Relaxed structures: ZrO2

Hydrostatic pressure was applied to ZrO2. The atoms and the lattice relaxed at each pressure.

ZrO2 (P42/nmc), at 1.5 GPa, relaxed in PBEsol (VASP):
{"group": "P4_2/nmc", "origin": 2, "cell": {"a": 3.58, "c": 5.156}, "sites": [["O", "4d", 0.25, 0.25, 0.4542], ["Zr", "2b", 0.25, 0.75, 0.75]]}

ZrO2 (P42/nmc), at 1.5 GPa, relaxed in LDA (our DFT code):
{"group": "P4_2/nmc", "origin": 2, "cell": {"a": 3.551, "c": 5.094}, "sites": [["O", "4d", 0.25, 0.25, 0.4588], ["Zr", "2b", 0.25, 0.75, 0.75]]}

ZrO2 (P42/nmc), at 1.5 GPa, relaxed in r2SCAN (our DFT code):
{"group": "P4_2/nmc", "origin": 2, "cell": {"a": 3.594, "c": 5.206}, "sites": [["O", "4d", 0.25, 0.25, 0.4489], ["Zr", "2b", 0.25, 0.75, 0.75]]}

ZrO2 (P42/nmc), at 3 GPa, relaxed in PBEsol (VASP):
{"group": "P4_2/nmc", "origin": 2, "cell": {"a": 3.572, "c": 5.138}, "sites": [["O", "4d", 0.25, 0.25, 0.456], ["Zr", "2b", 0.25, 0.75, 0.75]]}

ZrO2 (P42/nmc), at 3 GPa, relaxed in LDA (our DFT code):
{"group": "P4_2/nmc", "origin": 2, "cell": {"a": 3.544, "c": 5.078}, "sites": [["O", "4d", 0.25, 0.25, 0.4605], ["Zr", "2b", 0.25, 0.75, 0.75]]}

ZrO2 (P42/nmc), at 3 GPa, relaxed in r2SCAN (our DFT code):
{"group": "P4_2/nmc", "origin": 2, "cell": {"a": 3.587, "c": 5.186}, "sites": [["O", "4d", 0.25, 0.25, 0.4506], ["Zr", "2b", 0.25, 0.75, 0.75]]}

ZrO2 (P42/nmc), at 6 GPa, relaxed in PBEsol (VASP):
{"group": "P4_2/nmc", "origin": 2, "cell": {"a": 3.559, "c": 5.104}, "sites": [["O", "4d", 0.25, 0.25, 0.4594], ["Zr", "2b", 0.25, 0.75, 0.75]]}

ZrO2 (P42/nmc), at 6 GPa, relaxed in LDA (our DFT code):
{"group": "P4_2/nmc", "origin": 2, "cell": {"a": 3.531, "c": 5.048}, "sites": [["O", "4d", 0.25, 0.25, 0.4637], ["Zr", "2b", 0.25, 0.75, 0.75]]}

ZrO2 (P42/nmc), at 6 GPa, relaxed in r2SCAN (our DFT code):
{"group": "P4_2/nmc", "origin": 2, "cell": {"a": 3.574, "c": 5.151}, "sites": [["O", "4d", 0.25, 0.25, 0.4537], ["Zr", "2b", 0.25, 0.75, 0.75]]}
